Relaxed structures: CaSi2

Films of CaSi2 with (10-11) faces were cut to different thicknesses. Each has the bulk's composition, and bare surfaces. The in-plane lattice was held at the bulk's, and all atoms relaxed.

CaSi2 (R-3m), relaxed in revPBE (SIESTA):
{"group": "R-3m", "cell": {"a": 3.871, "c": 15.912}, "sites": [["Ca", "3a", 0, 0, 0], ["Si", "6c", 0, 0, 0.1975]]}

The (10-11) surface of CaSi2 (R-3m), 9.7 Å film, relaxed in PBEsol (VASP):
9
Lattice="5.6727 0.0017 0 -1.2812 3.5891 0 0 0 20.7313" pbc="T T F"
Si 2.983 3.088 6.693
Ca 0.046 2.04 7.04
Si 2.807 1.002 7.777
Si 4.136 1.476 9.719
Ca 1.282 0.458 10.366
Si 2.82 3.03 11.012
Si 4.149 3.504 12.954
Ca 1.238 2.465 13.691
Si 3.973 1.418 14.038

The (10-11) surface of CaSi2 (R-3m), 9.7 Å film, relaxed in revPBE (SIESTA):
9
Lattice="5.7548 -0.0012 0 -1.3016 3.6463 0 0 0 20.7313" pbc="T T F"
Si 2.992 3.123 6.558
Ca 0.037 2.069 6.991
Si 2.871 1.025 7.714
Si 4.189 1.495 9.712
Ca 1.301 0.464 10.366
Si 2.866 3.078 11.02
Si 4.184 3.549 13.017
Ca 1.262 2.506 13.741
Si 4.063 1.45 14.174

The (10-11) surface of CaSi2 (R-3m), 12.9 Å film, relaxed in PBEsol (VASP):
12
Lattice="5.6727 0.0017 0 -1.2812 3.5891 0 0 0 23.9588" pbc="T T F"
Si 3.001 3.094 6.7
Ca 0.058 2.044 7.023
Si 2.824 1.008 7.771
Si 4.131 1.475 9.728
Ca 1.27 0.453 10.333
Si 2.814 3.028 11.018
Si 4.143 3.502 12.941
Ca 1.296 2.486 13.625
Si 4.107 1.466 14.231
Si -0.259 1.931 16.188
Ca 2.507 0.895 16.936
Si 3.956 3.435 17.259

The (10-11) surface of CaSi2 (R-3m), 12.9 Å film, relaxed in revPBE (SIESTA):
12
Lattice="5.7548 -0.0012 0 -1.3016 3.6463 0 0 0 23.9588" pbc="T T F"
Si 2.995 3.125 6.529
Ca 0.038 2.069 6.938
Si 2.879 1.028 7.684
Si 4.178 1.491 9.694
Ca 1.287 0.459 10.301
Si 2.854 3.074 11.002
Si 4.201 3.555 12.957
Ca 1.314 2.524 13.658
Si 4.178 1.491 14.264
Si -0.278 1.956 16.275
Ca 2.563 0.915 17.021
Si 4.059 3.504 17.43

The (10-11) surface of CaSi2 (R-3m), 16.1 Å film, relaxed in PBEsol (VASP):
15
Lattice="5.6727 0.0017 0 -1.2812 3.5891 0 0 0 27.1863" pbc="T T F"
Si 3.008 3.097 6.722
Ca 0.058 2.044 7.022
Si 2.81 1.003 7.774
Si 4.121 1.471 9.726
Ca 1.254 0.448 10.316
Si 2.798 3.022 11.01
Si 4.127 3.497 12.946
Ca 1.283 2.481 13.593
Si 4.111 1.468 14.24
Si -0.232 1.94 16.176
Ca 2.593 0.926 16.87
Si 4.118 3.493 17.46
Si 1.037 0.37 19.413
Ca 2.508 2.919 20.164
Si -0.442 1.865 20.464

The (10-11) surface of CaSi2 (R-3m), 16.1 Å film, relaxed in revPBE (SIESTA):
15
Lattice="5.7548 -0.0012 0 -1.3016 3.6463 0 0 0 27.1863" pbc="T T F"
Si 3.005 3.128 6.521
Ca 0.039 2.07 6.909
Si 2.87 1.024 7.659
Si 4.169 1.488 9.667
Ca 1.273 0.454 10.254
Si 2.839 3.069 10.97
Si 4.184 3.549 12.937
Ca 1.3 2.52 13.593
Si 4.172 1.489 14.249
Si -0.238 1.97 16.217
Ca 2.629 0.939 16.932
Si 4.186 3.55 17.519
Si 1.032 0.368 19.527
Ca 2.561 2.97 20.277
Si -0.404 1.911 20.666

The (10-11) surface of CaSi2 (R-3m), 19.4 Å film, relaxed in PBEsol (VASP):
18
Lattice="5.6727 0.0017 0 -1.2812 3.5891 0 0 0 30.4139" pbc="T T F"
Si 2.998 3.093 6.705
Ca 0.051 2.042 7.009
Si 2.809 1.003 7.766
Si 4.113 1.468 9.721
Ca 1.246 0.445 10.301
Si 2.789 3.019 11.003
Si 4.116 3.492 12.944
Ca 1.268 2.476 13.573
Si 4.096 1.462 14.234
Si -0.248 1.935 16.18
Ca 2.58 0.921 16.841
Si 4.123 3.495 17.469
Si 1.059 0.378 19.41
Ca 2.602 2.952 20.112
Si -0.265 1.928 20.692
Si 1.039 2.394 22.648
Ca 3.796 1.355 23.405
Si 0.85 0.303 23.709

The (10-11) surface of CaSi2 (R-3m), 19.4 Å film, relaxed in revPBE (SIESTA):
18
Lattice="5.7548 -0.0012 0 -1.3016 3.6463 0 0 0 30.4139" pbc="T T F"
Si 2.996 3.125 6.478
Ca 0.036 2.068 6.871
Si 2.873 1.025 7.628
Si 4.163 1.486 9.637
Ca 1.266 0.452 10.214
Si 2.832 3.066 10.939
Si 4.172 3.545 12.911
Ca 1.286 2.514 13.545
Si 4.157 1.484 14.218
Si -0.255 1.964 16.196
Ca 2.616 0.934 16.869
Si 4.182 3.548 17.503
Si 1.07 0.382 19.475
Ca 2.636 2.996 20.2
Si -0.262 1.962 20.777
Si 1.029 2.423 22.786
Ca 3.866 1.38 23.543
Si 0.906 0.323 23.936
